Crystal record: Al3N2Sb (Immm)

This crystal was built from In3As2Sb (Immm; itself made from InAs by substitution) by replacing In by Al, then replacing As by N.

The geometry is from r2SCAN (our DFT code, 500 eV cutoff) under symmetry constraints. Single-point runs followed with RPA@r2SCAN (VASP). Values from PBEsol (VASP) follow a separate relaxation.

Computing times, on virtual CPUs of a shared AMD EPYC server
Method | k-points | One run
r2SCAN (our DFT code) | 11×11×11 | 63 s on 1 CPU
r2SCAN (GPAW) | 11×11×11 | not given
PBEsol (VASP) | 11×11×11 | not given
MVS (VASP) | 11×11×11 | not given
SCAN (GPAW) | 11×11×11 | not given
HSE06 (our DFT code) | 9×9×9 | 35 s on 6 CPUs
RPA@r2SCAN (VASP) | n/a | not given
One run is the wall time to compute the 6-atom cell from scratch, at fixed geometry with those k-points, plus any analysis of its bands, orbitals and charges, which differs between methods. The RPA's time for a cell covers about twenty starts of its program, on the primitive cell and several k-meshes, which count as one run.

The cell's proportions changed by 39% as it relaxed. A machine-learned potential finds that this structure, once disturbed, distorts and gains at least 335 meV per atom. The RPA's numerical error is about 5 meV per atom in a crystal with a clear gap and 15 in one without, or at times three times that, so it doesn't resolve smaller differences. The density of states is a broadened average over interpolated bands, and can be 20% or more from the value at the Fermi level itself.

The crystal is orthorhombic (Immm). Its primitive cell in POSCAR format:
Al3N2Sb
1.0
0 -2.8656 0
-6.1755 0 0
3.0877 1.4328 -5.0504
N Al Sb
2 3 1
Direct
0.8601 0.8601 0.7203
0.1399 0.1399 0.2797
0.7581 0.2581 0.5162
0.2419 0.7419 0.4838
0.5 0 0
0.5 0.5 0

Method | Formation energy (eV/atom) | Volume per atom (Å³) | Density of states at E_F (states/eV per atom) | Highest phonon at Γ (cm⁻¹)
r2SCAN | −0.334 | 14.90 | 0.20 | n/a
PBEsol | −0.349 | 14.35 | 0.23 | 653
RPA@r2SCAN | −0.342 | n/a | n/a | n/a

It has no band gap in r2SCAN. It has none in HSE06 either. Local-orbital LDA in the program SIESTA disagrees on the formation energy, giving −0.587 eV/atom. The machine-learned potential MACE-MPA-0 has no result, as it relaxes the crystal to another structure.

At 0 K, PBEsol finds it unstable against strain.